Relaxed structures: SnGe13

In SnGe13, one Ge atom in 26 (site 12 of 13) was replaced by Ga, As or Sb. All runs used one cell of 28 atoms, in which the atoms and the lattice relaxed.

SnGe13 (P1), relaxed in r2SCAN:
28
Lattice="-0.0001 -8.1155 -0.0005 8.8511 -2.0288 -0.0011 5.1234 2.0295 9.2188" pbc="T T T"
Ge 8.838 -6.086 0.057
Ge 8.838 -2.029 0.058
Ge 7.462 -8.115 0.357
Ge 7.462 -4.058 0.358
Ge 3.306 -6.087 1.335
Ge 3.306 -2.029 1.335
Ge 1.916 -4.058 1.613
Ge 1.916 0 1.613
Ge 6.493 -8.115 2.62
Ge 6.493 -4.058 2.621
Ge 5.124 -6.086 3.002
Ge 5.124 -2.029 3.002
Ge 9.796 -6.086 3.876
Ge 9.796 -2.029 3.876
Ge 8.417 -8.115 4.147
Ge 8.417 -4.057 4.148
Ge 4.123 -6.086 5.265
Ge 4.123 -2.029 5.265
Ge 11.596 -6.086 5.571
Ge 11.596 -2.029 5.571
Sn 7.452 -4.057 6.584
Sn 7.452 0 6.584
Ge 5.894 -6.086 6.958
Ge 5.894 -2.028 6.958
Ge 10.774 -6.086 7.91
Ge 10.774 -2.028 7.911
Ge 9.427 -4.057 8.308
Ge 9.427 0.001 8.308

SnGe13 (P1), relaxed in PBEsol:
28
Lattice="-0.0002 -8.111 -0.001 8.8505 -2.0276 -0.0014 5.1228 2.029 9.218" pbc="T T T"
Ge 8.839 -6.083 0.061
Ge 8.839 -2.027 0.061
Ge 7.461 -8.111 0.357
Ge 7.461 -4.055 0.357
Ge 3.307 -6.083 1.336
Ge 3.307 -2.028 1.336
Ge 1.918 -4.055 1.612
Ge 1.918 0 1.613
Ge 6.489 -8.111 2.619
Ge 6.49 -4.055 2.619
Ge 5.123 -6.083 3.003
Ge 5.123 -2.027 3.004
Ge 9.795 -6.083 3.874
Ge 9.795 -2.027 3.874
Ge 8.415 -8.11 4.144
Ge 8.415 -4.055 4.145
Ge 4.122 -6.083 5.264
Ge 4.122 -2.027 5.264
Ge 11.593 -6.082 5.568
Ge 11.593 -2.027 5.568
Sn 7.455 -4.055 6.582
Sn 7.455 0.001 6.583
Ge 5.891 -6.082 6.959
Ge 5.891 -2.027 6.959
Ge 10.774 -6.082 7.906
Ge 10.774 -2.026 7.906
Ge 9.427 -4.054 8.307
Ge 9.427 0.001 8.308

Ga substituting for Ge (site 12 of 13) in SnGe13 (P1), 1 in 26, relaxed in r2SCAN:
28
Lattice="0.0009 -8.0999 -0.0013 8.8663 -2.026 -0.0048 5.128 2.0259 9.2172" pbc="T T T"
Ge 8.849 -6.062 0.07
Ge 8.853 -2.039 0.079
Ge 7.445 -4.049 0.347
Ge 7.47 -8.103 0.352
Ga 3.308 -6.074 1.336
Ge 3.27 -2.025 1.342
Ge 1.927 -4.075 1.603
Ge 1.931 0.025 1.61
Ge 6.51 -8.091 2.626
Ge 6.502 -4.059 2.626
Ge 5.123 -6.077 2.977
Ge 5.126 -2.024 2.983
Ge 9.811 -6.063 3.857
Ge 9.825 -2.038 3.865
Ge 8.445 -8.108 4.141
Ge 8.424 -4.044 4.152
Ge 4.162 -6.072 5.247
Ge 4.134 -2.026 5.256
Ge 11.62 -6.087 5.554
Ge 11.628 -2.014 5.56
Sn 7.487 -4.051 6.593
Sn 7.47 0.003 6.579
Ge 5.89 -6.07 6.979
Ge 5.89 -2.029 6.967
Ge 10.788 -6.067 7.889
Ge 10.774 -2.032 7.886
Ge 9.442 -4.053 8.329
Ge 9.435 0.002 8.318

Ga substituting for Ge (site 12 of 13) in SnGe13 (P1), 1 in 26, relaxed in PBEsol:
28
Lattice="0.0009 -8.0931 -0.0018 8.8601 -2.0243 -0.0051 5.1243 2.0248 9.2115" pbc="T T T"
Ge 8.843 -6.056 0.074
Ge 8.848 -2.038 0.085
Ge 7.437 -4.045 0.345
Ge 7.464 -8.096 0.35
Ga 3.307 -6.069 1.336
Ge 3.266 -2.024 1.343
Ge 1.929 -4.074 1.602
Ge 1.934 0.027 1.608
Ge 6.504 -8.085 2.623
Ge 6.495 -4.055 2.622
Ge 5.119 -6.072 2.974
Ge 5.122 -2.022 2.982
Ge 9.803 -6.057 3.853
Ge 9.819 -2.036 3.861
Ge 8.44 -8.101 4.137
Ge 8.416 -4.039 4.148
Ge 4.161 -6.067 5.242
Ge 4.13 -2.024 5.252
Ge 11.611 -6.083 5.547
Ge 11.62 -2.011 5.554
Sn 7.484 -4.048 6.588
Sn 7.467 0.003 6.575
Ge 5.885 -6.064 6.977
Ge 5.885 -2.028 6.965
Ge 10.781 -6.062 7.88
Ge 10.766 -2.03 7.876
Ge 9.436 -4.05 8.327
Ge 9.43 0.003 8.314

As substituting for Ge (site 12 of 13) in SnGe13 (P1), 1 in 26, relaxed in r2SCAN:
28
Lattice="0.0065 -8.1736 0.0002 8.869 -2.0504 0.0023 5.1345 2.0391 9.2395" pbc="T T T"
Ge 8.854 -2.048 0.044
Ge 8.855 -6.136 0.053
Ge 7.492 -8.18 0.361
Ge 7.491 -4.092 0.367
As 3.31 -6.133 1.344
Ge 3.344 -2.044 1.334
Ge 1.906 -4.034 1.625
Ge 1.903 -0.057 1.62
Ge 6.514 -8.19 2.62
Ge 6.511 -4.081 2.625
Ge 5.173 -6.137 3.037
Ge 5.141 -2.049 3.023
Ge 9.816 -6.139 3.901
Ge 9.811 -2.05 3.896
Ge 8.441 -8.179 4.154
Ge 8.44 -4.098 4.159
Ge 4.109 -6.135 5.283
Ge 4.129 -2.044 5.284
Ge 11.623 -6.131 5.591
Ge 11.614 -2.063 5.59
Sn 7.451 -4.092 6.6
Sn 7.466 -0.003 6.595
Ge 5.91 -6.142 6.957
Ge 5.912 -2.042 6.971
Ge 10.806 -6.148 7.942
Ge 10.803 -2.041 7.943
Ge 9.464 -4.097 8.296
Ge 9.449 -0.008 8.316

As substituting for Ge (site 12 of 13) in SnGe13 (P1), 1 in 26, relaxed in PBEsol:
28
Lattice="0.0068 -8.1674 0.0004 8.8579 -2.0492 0.0035 5.1291 2.0371 9.2363" pbc="T T T"
Ge 8.845 -2.043 0.046
Ge 8.847 -6.135 0.057
Ge 7.483 -8.174 0.363
Ge 7.488 -4.089 0.37
As 3.306 -6.128 1.344
Ge 3.345 -2.043 1.334
Ge 1.908 -4.035 1.626
Ge 1.903 -0.053 1.62
Ge 6.499 -8.183 2.618
Ge 6.498 -4.079 2.623
Ge 5.161 -6.132 3.039
Ge 5.135 -2.048 3.026
Ge 9.804 -6.137 3.901
Ge 9.795 -2.046 3.894
Ge 8.425 -8.172 4.152
Ge 8.43 -4.097 4.152
Ge 4.099 -6.131 5.284
Ge 4.122 -2.042 5.283
Ge 11.607 -6.125 5.592
Ge 11.595 -2.064 5.589
Sn 7.446 -4.089 6.595
Sn 7.461 -0.004 6.594
Ge 5.904 -6.137 6.953
Ge 5.905 -2.041 6.969
Ge 10.795 -6.144 7.94
Ge 10.796 -2.041 7.942
Ge 9.454 -4.093 8.295
Ge 9.442 -0.01 8.313

Sb substituting for Ge (site 12 of 13) in SnGe13 (P1), 1 in 26, relaxed in r2SCAN:
28
Lattice="0.0089 -8.2228 0.0014 8.914 -2.0654 0 5.1568 2.0485 9.2858" pbc="T T T"
Ge 8.864 -6.16 0.039
Ge 8.861 -2.077 0.046
Ge 7.526 -8.231 0.361
Ge 7.491 -4.12 0.351
Sb 3.332 -6.169 1.347
Ge 3.362 -2.058 1.339
Ge 1.837 -3.98 1.65
Ge 1.838 -0.137 1.652
Ge 6.575 -8.26 2.642
Ge 6.564 -4.09 2.639
Ge 5.166 -2.063 3.041
Ge 5.307 -6.177 3.132
Ge 9.849 -6.166 3.945
Ge 9.86 -2.077 3.951
Ge 8.501 -8.241 4.182
Ge 8.474 -4.116 4.195
Ge 4.162 -6.172 5.331
Ge 4.156 -2.061 5.313
Ge 11.703 -6.182 5.604
Ge 11.704 -2.071 5.605
Sn 7.461 -4.12 6.619
Sn 7.497 -0.006 6.622
Ge 5.945 -6.188 7.023
Ge 5.939 -2.051 7.011
Ge 10.854 -2.037 7.945
Ge 10.878 -6.211 7.954
Ge 9.559 -4.129 8.207
Ge 9.483 -0.01 8.347

Sb substituting for Ge (site 12 of 13) in SnGe13 (P1), 1 in 26, relaxed in PBEsol:
28
Lattice="0.009 -8.2122 0.0012 8.9056 -2.0629 0.0004 5.1524 2.0459 9.2803" pbc="T T T"
Ge 8.858 -6.153 0.042
Ge 8.854 -2.074 0.05
Ge 7.52 -8.22 0.361
Ge 7.485 -4.115 0.352
Sb 3.331 -6.161 1.346
Ge 3.364 -2.055 1.338
Ge 1.838 -3.974 1.65
Ge 1.838 -0.137 1.652
Ge 6.564 -8.251 2.638
Ge 6.554 -4.083 2.636
Ge 5.161 -2.061 3.044
Ge 5.302 -6.169 3.134
Ge 9.839 -6.16 3.944
Ge 9.85 -2.074 3.95
Ge 8.49 -8.23 4.176
Ge 8.465 -4.111 4.19
Ge 4.154 -6.163 5.328
Ge 4.151 -2.058 5.312
Ge 11.69 -6.173 5.6
Ge 11.692 -2.07 5.602
Sn 7.454 -4.115 6.614
Sn 7.491 -0.005 6.615
Ge 5.938 -6.181 7.019
Ge 5.934 -2.048 7.008
Ge 10.871 -6.204 7.947
Ge 10.846 -2.034 7.939
Ge 9.552 -4.125 8.2
Ge 9.475 -0.009 8.339
